Relaxed structures: TiSiC2

In strained TiSiC2, one Si atom in 16 was replaced by Al or Sb. All runs used one cell of 64 atoms, in which the atoms and the lattice normal to the strained plane relaxed.

Al substituting for Si in TiSiC2 (R3m), under -1% of biaxial strain in the (0001) plane (on the ordered crystal's own axes), 1 in 16, relaxed in PBEsol:
{"group": "R3m", "cell": {"a": 12.551, "c": 16.098}, "sites": [["Al", "3a", 0, 0, 0.8731], ["C", "3a", 0, 0, 0.5053], ["C", "3a", 0, 0, 0.9984], ["C", "9b", 0.0009, 0.5005, 0.9931], ["C", "9b", 0.0834, 0.1668, 0.1724], ["C", "9b", 0.0838, 0.1676, 0.6596], ["C", "9b", 0.1668, 0.0834, 0.3267], ["C", "9b", 0.1668, 0.3337, 0.8387], ["C", "9b", 0.1773, 0.0886, 0.8352], ["C", "18c", 0.083, 0.4162, 0.6595], ["C", "18c", 0.0849, 0.4167, 0.1723], ["Si", "9b", 0.0003, 0.5002, 0.8756], ["Si", "9b", 0.0832, 0.1664, 0.5418], ["Si", "9b", 0.1666, 0.0833, 0.2086], ["Si", "18c", 0.0823, 0.4151, 0.5414], ["Ti", "3a", 0, 0, 0.3767], ["Ti", "9b", 0.0836, 0.1671, 0.0436], ["Ti", "9b", 0.1667, 0.3335, 0.7099], ["Ti", "9b", 0.1668, 0.0834, 0.7098], ["Ti", "18c", 0.0001, 0.2501, 0.3771]]}

Sb substituting for Si in TiSiC2 (R3m), under -1% of biaxial strain in the (0001) plane (on the ordered crystal's own axes), 1 in 16, relaxed in PBEsol:
{"group": "R3m", "cell": {"a": 12.551, "c": 16.195}, "sites": [["C", "3a", 0, 0, 0.0055], ["C", "3a", 0, 0, 0.5049], ["C", "9b", 0.0008, 0.5004, 0.9923], ["C", "9b", 0.0835, 0.1669, 0.1739], ["C", "9b", 0.084, 0.1679, 0.6586], ["C", "9b", 0.1668, 0.3336, 0.8386], ["C", "9b", 0.1671, 0.0835, 0.3268], ["C", "9b", 0.1827, 0.0914, 0.8353], ["C", "18c", 0.0004, 0.2501, 0.9929], ["C", "18c", 0.0853, 0.4168, 0.1717], ["Sb", "3a", 0, 0, 0.8759], ["Si", "9b", 0.083, 0.1661, 0.5408], ["Si", "9b", 0.1665, 0.0833, 0.2093], ["Si", "9b", 0.1668, 0.3337, 0.2085], ["Si", "18c", 0.0004, 0.2552, 0.8755], ["Ti", "3a", 0, 0, 0.3761], ["Ti", "9b", 0.0854, 0.1709, 0.0465], ["Ti", "9b", 0.1668, 0.3336, 0.7094], ["Ti", "9b", 0.1677, 0.0839, 0.7064], ["Ti", "18c", 0.0003, 0.25, 0.3764]]}
